Relaxed structures: La2CoAlO6

Biaxial strain was applied to La2CoAlO6 in the (100) plane. Positive strain is tensile. Indices refer to the conventional cell of the ordered crystal (P4/mmm). On the cubic axes of the simpler crystal in which Al and Co aren't told apart, (100) is of the type {110}. The atoms and the rest of the lattice relaxed, so that the only stress is the imposed one.

La2CoAlO6 (P4/mmm), spin-polarized, unstable to distortion according to a learned potential, relaxed in PBE (GPAW):
{"group": "P4/mmm", "cell": {"a": 5.396, "c": 3.823}, "sites": [["Al", "1c", 0.5, 0.5, 0], ["Co", "1a", 0, 0, 0], ["La", "2e", 0, 0.5, 0.5], ["O", "1b", 0, 0, 0.5], ["O", "1d", 0.5, 0.5, 0.5], ["O", "4j", 0.251, 0.251, 0]]}

La2CoAlO6 (P4/mmm), -1% biaxial strain in the (100) plane, spin-polarized, relaxed in PBE (GPAW):
{"group": "Pmmm", "cell": {"a": 3.785, "b": 5.342, "c": 5.431}, "sites": [["Al", "1g", 0, 0.5, 0.5], ["Co", "1a", 0, 0, 0], ["La", "1d", 0.5, 0, 0.5], ["La", "1f", 0.5, 0.5, 0], ["O", "1b", 0.5, 0, 0], ["O", "1h", 0.5, 0.5, 0.5], ["O", "4u", 0, 0.2507, 0.2512]]}

La2CoAlO6 (P4/mmm), +1% biaxial strain in the (100) plane, spin-polarized, relaxed in PBE (GPAW):
{"group": "Pmmm", "cell": {"a": 3.861, "b": 5.362, "c": 5.45}, "sites": [["Al", "1g", 0, 0.5, 0.5], ["Co", "1a", 0, 0, 0], ["La", "1d", 0.5, 0, 0.5], ["La", "1f", 0.5, 0.5, 0], ["O", "1b", 0.5, 0, 0], ["O", "1h", 0.5, 0.5, 0.5], ["O", "4u", 0, 0.2509, 0.2514]]}

La2CoAlO6 (P4/mmm), +2% biaxial strain in the (100) plane, spin-polarized, relaxed in PBE (GPAW):
{"group": "Pmmm", "cell": {"a": 3.899, "b": 5.329, "c": 5.504}, "sites": [["Al", "1g", 0, 0.5, 0.5], ["Co", "1a", 0, 0, 0], ["La", "1d", 0.5, 0, 0.5], ["La", "1f", 0.5, 0.5, 0], ["O", "1b", 0.5, 0, 0], ["O", "1h", 0.5, 0.5, 0.5], ["O", "4u", 0, 0.2507, 0.2517]]}

La2CoAlO6 (P4/mmm), +2% biaxial strain in the (100) plane, other dimensions held, spin-polarized, relaxed in PBE (GPAW):
{"group": "Pmmm", "cell": {"a": 3.899, "b": 5.396, "c": 5.504}, "sites": [["Al", "1g", 0, 0.5, 0.5], ["Co", "1a", 0, 0, 0], ["La", "1d", 0.5, 0, 0.5], ["La", "1f", 0.5, 0.5, 0], ["O", "1b", 0.5, 0, 0], ["O", "1h", 0.5, 0.5, 0.5], ["O", "4u", 0, 0.2508, 0.2514]]}
